Relaxed structures: ZrO2

A uniaxial stress strained ZrO2 along [110]. Positive strain is tensile. The atoms and the rest of the lattice relaxed, so that the only stress is the imposed one.

ZrO2 (P42/nmc), -0.75% uniaxial strain along [110], relaxed in PBEsol (VASP):
{"group": "Ccce", "origin": 2, "cell": {"a": 5.035, "b": 5.082, "c": 5.183}, "sites": [["O", "8h", 0.25, 0, 0.4526], ["Zr", "4b", 0, 0.25, 0.75]]}

ZrO2 (P42/nmc), -1.5% uniaxial strain along [110], relaxed in PBEsol (VASP):
{"group": "Ccce", "origin": 2, "cell": {"a": 4.997, "b": 5.092, "c": 5.191}, "sites": [["O", "8h", 0.25, 0, 0.4528], ["Zr", "4b", 0, 0.25, 0.75]]}

ZrO2 (P42/nmc), -2.25% uniaxial strain along [110], relaxed in PBEsol (VASP):
{"group": "Ccce", "origin": 2, "cell": {"a": 4.958, "b": 5.103, "c": 5.2}, "sites": [["O", "8h", 0.25, 0, 0.4527], ["Zr", "4b", 0, 0.25, 0.75]]}

ZrO2 (P42/nmc), -2.25% uniaxial strain along [110], other dimensions held, relaxed in PBEsol (VASP):
{"group": "Ccce", "origin": 2, "cell": {"a": 4.958, "b": 5.073, "c": 5.176}, "sites": [["O", "8h", 0.25, 0, 0.4553], ["Zr", "4b", 0, 0.25, 0.75]]}
